Tetragonal CrRh2Pb from first principles

CrRh2Pb was derived from CrRh2Sn (I4/mmm) by replacing Sn by Pb.

How was it computed?
PBEsol: plane-wave DFT (VASP), gave the structure
MACE-MPA-0: machine-learned potential, relaxed for itself

Computing times, on virtual CPUs of a shared Intel Xeon server
Method | k-points | One run
PBEsol (VASP) | 9×9×5 | not given
MS0 (VASP) | 9×9×5 | not given
rSCAN (GPAW) | 9×9×5 | 5.3 min on 8 CPUs
HSE06 (VASP) | 5×5×3 | not given
MACE-MPA-0 | n/a | under 1 s on 1 CPU
PBEsol+DMFT (w2dynamics) | 16×16×16 | not given
One run is the wall time to compute the 8-atom cell from scratch, at fixed geometry with those k-points, plus any analysis of its bands, orbitals and charges, which differs between methods. DMFT's k-points and times are for primitive cells, which can have fewer atoms, and one run covers its bands and all the iterations of its loop.

The anisotropy is the energy with the spins across an axis, as a mean over such directions, less that with them along it. Here that axis is the magnetic structure's main axis of symmetry. It is the spin-orbit part alone, with no dipolar or shape energy, for a perfectly ordered crystal at 0 K, from the magnetic force theorem on a finer k-mesh than the one listed (in the first method, 16×16×9). In tests on 17 metals, PBEsol gave the measured sign for 16, but came within a factor of two for only 10. Bulk CrRh2Pb was computed with one antiparallel order, which can lower its symmetry. At its relaxed geometry under PBEsol, the parallel order ends about 130 meV per magnetic atom higher, and no other order was tried.

Where are the atoms?
The crystal is tetragonal (I4/mmm). Its 8-atom cell in extended XYZ format, in Å:
8
Lattice="4.0843 0 0 0 -4.0843 0 0 0 -7.3839" pbc="T T T"
Cr 0 0 0
Cr 2.042 -2.042 -3.692
Rh 0 -2.042 -5.538
Rh 2.042 0 -5.538
Rh 2.042 0 -1.846
Rh 0 -2.042 -1.846
Pb 0 0 -3.692
Pb 2.042 -2.042 0

What does the calculation predict?
Property | PBEsol | MACE-MPA-0
Formation energy (eV/atom) | 0.028 | 0.053
Volume per atom (Å³) | 15.40 | 16.44
Magnetocrystalline anisotropy (positive for an easy axis), in meV/atom | −0.069 | n/a
Magnetocrystalline anisotropy per volume (positive for an easy axis), in MJ/m³ | −0.71 | n/a

It has no band gap in PBEsol, and the states at the Fermi level are mainly Rh d and Cr d. In GPAW, PBEsol gives a magnetocrystalline anisotropy (positive for an easy axis) of −0.102 meV/atom and a magnetocrystalline anisotropy per volume (positive for an easy axis) of −1.06 MJ/m³. Dynamical mean-field theory (PBEsol+DMFT in w2dynamics; U = 4.5 eV and J = 0.7 eV on Cr d; U = 4.5 eV and J = 0.67 eV on Rh d) describes the paramagnet at 600 K. Such results depend on U and J. The paramagnet is a bad metal, in which d electrons of Cr scatter too strongly to form quasiparticles, so it has no mass enhancement. It has unscreened d moments of up to 3.5 μB.

What is known of its stability?
At 0 K, MACE-MPA-0 finds no imaginary vibration in a supercell of 32 atoms. In PBEsol it is unstable against its elements.